Relaxed structures: Zn8SeTe7

Biaxial strain was applied to Zn8SeTe7 in the (10-10) plane. Positive strain is tensile. The atoms and the rest of the lattice relaxed, so that the only stress is the imposed one.

Zn8SeTe7 (P3m1), -1% biaxial strain in the (10-10) plane, relaxed in HSE06:
{"group": "Cm", "cell": {"a": 7.506, "b": 4.258, "c": 27.976, "beta": 90.01}, "sites": [["Se", "2a", 0.3358, 0, 0.3444], ["Te", "2a", 0.1639, 0.5, 0.4635], ["Te", "2a", 0.1641, 0.5, 0.7169], ["Te", "2a", 0.1642, 0.5, 0.9704], ["Te", "2a", 0.1643, 0.5, 0.2238], ["Te", "2a", 0.3356, 0, 0.5902], ["Te", "2a", 0.3357, 0, 0.8437], ["Te", "2a", 0.3358, 0, 0.0971], ["Zn", "2a", 0.1668, 0.5, 0.6224], ["Zn", "2a", 0.1669, 0.5, 0.8758], ["Zn", "2a", 0.167, 0.5, 0.1293], ["Zn", "2a", 0.1682, 0.5, 0.3687], ["Zn", "2a", 0.3327, 0, 0.4956], ["Zn", "2a", 0.3329, 0, 0.7491], ["Zn", "2a", 0.3331, 0, 0.0026], ["Zn", "2a", 0.3331, 0, 0.2563]]}

Zn8SeTe7 (P3m1), -1% biaxial strain in the (10-10) plane, relaxed in PBEsol:
{"group": "Cm", "cell": {"a": 7.41, "b": 4.202, "c": 27.625, "beta": 90.01}, "sites": [["Se", "2a", 0.3361, 0, 0.3445], ["Te", "2a", 0.1635, 0.5, 0.4635], ["Te", "2a", 0.1639, 0.5, 0.7169], ["Te", "2a", 0.164, 0.5, 0.9704], ["Te", "2a", 0.1641, 0.5, 0.2238], ["Te", "2a", 0.3358, 0, 0.5902], ["Te", "2a", 0.3359, 0, 0.8436], ["Te", "2a", 0.336, 0, 0.0971], ["Zn", "2a", 0.1669, 0.5, 0.6224], ["Zn", "2a", 0.167, 0.5, 0.8759], ["Zn", "2a", 0.1671, 0.5, 0.1293], ["Zn", "2a", 0.1683, 0.5, 0.3686], ["Zn", "2a", 0.3325, 0, 0.4957], ["Zn", "2a", 0.3329, 0, 0.7491], ["Zn", "2a", 0.3329, 0, 0.0026], ["Zn", "2a", 0.333, 0, 0.2563]]}

Zn8SeTe7 (P3m1), -1% biaxial strain in the (10-10) plane, relaxed in r2SCAN:
{"group": "Cm", "cell": {"a": 7.464, "b": 4.234, "c": 27.848, "beta": 90.01}, "sites": [["Se", "2a", 0.3359, 0, 0.3443], ["Te", "2a", 0.1637, 0.5, 0.4635], ["Te", "2a", 0.164, 0.5, 0.7169], ["Te", "2a", 0.1641, 0.5, 0.9704], ["Te", "2a", 0.1642, 0.5, 0.2238], ["Te", "2a", 0.3357, 0, 0.5901], ["Te", "2a", 0.3358, 0, 0.8436], ["Te", "2a", 0.3359, 0, 0.0971], ["Zn", "2a", 0.1669, 0.5, 0.6224], ["Zn", "2a", 0.167, 0.5, 0.8759], ["Zn", "2a", 0.1671, 0.5, 0.1294], ["Zn", "2a", 0.1683, 0.5, 0.3687], ["Zn", "2a", 0.3326, 0, 0.4957], ["Zn", "2a", 0.3329, 0, 0.7492], ["Zn", "2a", 0.333, 0, 0.0027], ["Zn", "2a", 0.3331, 0, 0.2564]]}

Zn8SeTe7 (P3m1), -2% biaxial strain in the (10-10) plane, relaxed in HSE06:
{"group": "Cm", "cell": {"a": 7.565, "b": 4.215, "c": 27.694, "beta": 90.01}, "sites": [["Se", "2a", 0.3384, 0, 0.3447], ["Te", "2a", 0.1608, 0.5, 0.4637], ["Te", "2a", 0.1614, 0.5, 0.7171], ["Te", "2a", 0.1616, 0.5, 0.9706], ["Te", "2a", 0.1618, 0.5, 0.2241], ["Te", "2a", 0.3379, 0, 0.5903], ["Te", "2a", 0.3382, 0, 0.8438], ["Te", "2a", 0.3385, 0, 0.0974], ["Zn", "2a", 0.1669, 0.5, 0.6221], ["Zn", "2a", 0.1672, 0.5, 0.8757], ["Zn", "2a", 0.1675, 0.5, 0.1291], ["Zn", "2a", 0.17, 0.5, 0.3684], ["Zn", "2a", 0.3318, 0, 0.4954], ["Zn", "2a", 0.3324, 0, 0.7489], ["Zn", "2a", 0.3327, 0, 0.0024], ["Zn", "2a", 0.3329, 0, 0.2562]]}

Zn8SeTe7 (P3m1), -2% biaxial strain in the (10-10) plane, relaxed in PBEsol:
{"group": "Cm", "cell": {"a": 7.472, "b": 4.159, "c": 27.346, "beta": 90.02}, "sites": [["Se", "2a", 0.3392, 0, 0.3449], ["Te", "2a", 0.1601, 0.5, 0.4636], ["Te", "2a", 0.1609, 0.5, 0.7171], ["Te", "2a", 0.1611, 0.5, 0.9706], ["Te", "2a", 0.1613, 0.5, 0.2241], ["Te", "2a", 0.3385, 0, 0.5903], ["Te", "2a", 0.3387, 0, 0.8438], ["Te", "2a", 0.3389, 0, 0.0974], ["Zn", "2a", 0.1673, 0.5, 0.6222], ["Zn", "2a", 0.1675, 0.5, 0.8757], ["Zn", "2a", 0.1677, 0.5, 0.1292], ["Zn", "2a", 0.1702, 0.5, 0.3683], ["Zn", "2a", 0.3314, 0, 0.4954], ["Zn", "2a", 0.3322, 0, 0.7489], ["Zn", "2a", 0.3324, 0, 0.0024], ["Zn", "2a", 0.3326, 0, 0.2562]]}

Zn8SeTe7 (P3m1), -2% biaxial strain in the (10-10) plane, relaxed in r2SCAN:
{"group": "Cm", "cell": {"a": 7.523, "b": 4.192, "c": 27.567, "beta": 90.01}, "sites": [["Se", "2a", 0.3387, 0, 0.3446], ["Te", "2a", 0.1606, 0.5, 0.4636], ["Te", "2a", 0.1612, 0.5, 0.717], ["Te", "2a", 0.1615, 0.5, 0.9706], ["Te", "2a", 0.1617, 0.5, 0.2241], ["Te", "2a", 0.3381, 0, 0.5903], ["Te", "2a", 0.3384, 0, 0.8438], ["Te", "2a", 0.3386, 0, 0.0973], ["Zn", "2a", 0.1671, 0.5, 0.6222], ["Zn", "2a", 0.1674, 0.5, 0.8757], ["Zn", "2a", 0.1676, 0.5, 0.1292], ["Zn", "2a", 0.1701, 0.5, 0.3685], ["Zn", "2a", 0.3316, 0, 0.4954], ["Zn", "2a", 0.3323, 0, 0.7489], ["Zn", "2a", 0.3325, 0, 0.0025], ["Zn", "2a", 0.3327, 0, 0.2563]]}

Zn8SeTe7 (P3m1), -3% biaxial strain in the (10-10) plane, relaxed in HSE06:
{"group": "Cm", "cell": {"a": 7.627, "b": 4.172, "c": 27.411, "beta": 90.02}, "sites": [["Se", "2a", 0.3414, 0, 0.345], ["Te", "2a", 0.1575, 0.5, 0.4638], ["Te", "2a", 0.1584, 0.5, 0.7173], ["Te", "2a", 0.1589, 0.5, 0.9708], ["Te", "2a", 0.1592, 0.5, 0.2243], ["Te", "2a", 0.3405, 0, 0.5905], ["Te", "2a", 0.3408, 0, 0.844], ["Te", "2a", 0.3413, 0, 0.0976], ["Zn", "2a", 0.1673, 0.5, 0.6219], ["Zn", "2a", 0.1676, 0.5, 0.8754], ["Zn", "2a", 0.1681, 0.5, 0.129], ["Zn", "2a", 0.172, 0.5, 0.3682], ["Zn", "2a", 0.3308, 0, 0.4951], ["Zn", "2a", 0.3317, 0, 0.7487], ["Zn", "2a", 0.3321, 0, 0.0022], ["Zn", "2a", 0.3325, 0, 0.2561]]}

Zn8SeTe7 (P3m1), -3% biaxial strain in the (10-10) plane, relaxed in PBEsol:
{"group": "Cm", "cell": {"a": 7.536, "b": 4.117, "c": 27.067, "beta": 90.03}, "sites": [["Se", "2a", 0.3427, 0, 0.3452], ["Te", "2a", 0.1563, 0.5, 0.4637], ["Te", "2a", 0.1575, 0.5, 0.7172], ["Te", "2a", 0.1581, 0.5, 0.9708], ["Te", "2a", 0.1585, 0.5, 0.2244], ["Te", "2a", 0.3412, 0, 0.5905], ["Te", "2a", 0.3416, 0, 0.844], ["Te", "2a", 0.3422, 0, 0.0976], ["Zn", "2a", 0.1677, 0.5, 0.6219], ["Zn", "2a", 0.1681, 0.5, 0.8755], ["Zn", "2a", 0.1687, 0.5, 0.129], ["Zn", "2a", 0.1725, 0.5, 0.368], ["Zn", "2a", 0.33, 0, 0.4951], ["Zn", "2a", 0.3311, 0, 0.7487], ["Zn", "2a", 0.3317, 0, 0.0022], ["Zn", "2a", 0.3321, 0, 0.2561]]}

Zn8SeTe7 (P3m1), -3% biaxial strain in the (10-10) plane, relaxed in r2SCAN:
{"group": "Cm", "cell": {"a": 7.585, "b": 4.149, "c": 27.286, "beta": 90.03}, "sites": [["Se", "2a", 0.3417, 0, 0.345], ["Te", "2a", 0.1572, 0.5, 0.4637], ["Te", "2a", 0.1581, 0.5, 0.7172], ["Te", "2a", 0.1586, 0.5, 0.9708], ["Te", "2a", 0.159, 0.5, 0.2243], ["Te", "2a", 0.3406, 0, 0.5904], ["Te", "2a", 0.3411, 0, 0.844], ["Te", "2a", 0.3415, 0, 0.0976], ["Zn", "2a", 0.1674, 0.5, 0.6219], ["Zn", "2a", 0.1678, 0.5, 0.8755], ["Zn", "2a", 0.1683, 0.5, 0.1291], ["Zn", "2a", 0.1721, 0.5, 0.3682], ["Zn", "2a", 0.3305, 0, 0.4951], ["Zn", "2a", 0.3314, 0, 0.7487], ["Zn", "2a", 0.332, 0, 0.0023], ["Zn", "2a", 0.3324, 0, 0.2561]]}

Zn8SeTe7 (P3m1), -3% biaxial strain in the (10-10) plane, other dimensions held, relaxed in HSE06:
{"group": "Cm", "cell": {"a": 7.449, "b": 4.172, "c": 27.411, "beta": 90.0}, "sites": [["Se", "2a", 0.3382, 0, 0.6551], ["Te", "2a", 0.1611, 0.5, 0.5365], ["Te", "2a", 0.1618, 0.5, 0.283], ["Te", "2a", 0.1622, 0.5, 0.0294], ["Te", "2a", 0.1624, 0.5, 0.7759], ["Te", "2a", 0.3375, 0, 0.4098], ["Te", "2a", 0.3379, 0, 0.1562], ["Te", "2a", 0.3382, 0, 0.9027], ["Zn", "2a", 0.1668, 0.5, 0.3778], ["Zn", "2a", 0.1672, 0.5, 0.1243], ["Zn", "2a", 0.1675, 0.5, 0.8708], ["Zn", "2a", 0.1692, 0.5, 0.6318], ["Zn", "2a", 0.3317, 0, 0.5046], ["Zn", "2a", 0.3324, 0, 0.2511], ["Zn", "2a", 0.3329, 0, 0.9975], ["Zn", "2a", 0.3331, 0, 0.7436]]}

Zn8SeTe7 (P3m1), -3% biaxial strain in the (10-10) plane, other dimensions held, relaxed in PBEsol:
{"group": "Cm", "cell": {"a": 7.351, "b": 4.117, "c": 27.067, "beta": 90.0}, "sites": [["Se", "2a", 0.3389, 0, 0.6549], ["Te", "2a", 0.1601, 0.5, 0.5366], ["Te", "2a", 0.1611, 0.5, 0.2831], ["Te", "2a", 0.1616, 0.5, 0.0295], ["Te", "2a", 0.1617, 0.5, 0.7759], ["Te", "2a", 0.3381, 0, 0.4098], ["Te", "2a", 0.3387, 0, 0.1563], ["Te", "2a", 0.339, 0, 0.9027], ["Zn", "2a", 0.1674, 0.5, 0.3778], ["Zn", "2a", 0.1679, 0.5, 0.1242], ["Zn", "2a", 0.1683, 0.5, 0.8707], ["Zn", "2a", 0.1697, 0.5, 0.6319], ["Zn", "2a", 0.3308, 0, 0.5046], ["Zn", "2a", 0.3318, 0, 0.251], ["Zn", "2a", 0.3324, 0, 0.9974], ["Zn", "2a", 0.3325, 0, 0.7436]]}

Zn8SeTe7 (P3m1), -3% biaxial strain in the (10-10) plane, other dimensions held, relaxed in r2SCAN:
{"group": "Cm", "cell": {"a": 7.408, "b": 4.149, "c": 27.286, "beta": 90.0}, "sites": [["Se", "2a", 0.3384, 0, 0.6551], ["Te", "2a", 0.1608, 0.5, 0.5366], ["Te", "2a", 0.1614, 0.5, 0.2831], ["Te", "2a", 0.1619, 0.5, 0.0295], ["Te", "2a", 0.1621, 0.5, 0.7759], ["Te", "2a", 0.3378, 0, 0.4098], ["Te", "2a", 0.3382, 0, 0.1563], ["Te", "2a", 0.3385, 0, 0.9027], ["Zn", "2a", 0.1671, 0.5, 0.3778], ["Zn", "2a", 0.1675, 0.5, 0.1242], ["Zn", "2a", 0.1679, 0.5, 0.8707], ["Zn", "2a", 0.1694, 0.5, 0.6317], ["Zn", "2a", 0.3314, 0, 0.5046], ["Zn", "2a", 0.3321, 0, 0.251], ["Zn", "2a", 0.3325, 0, 0.9974], ["Zn", "2a", 0.3328, 0, 0.7436]]}
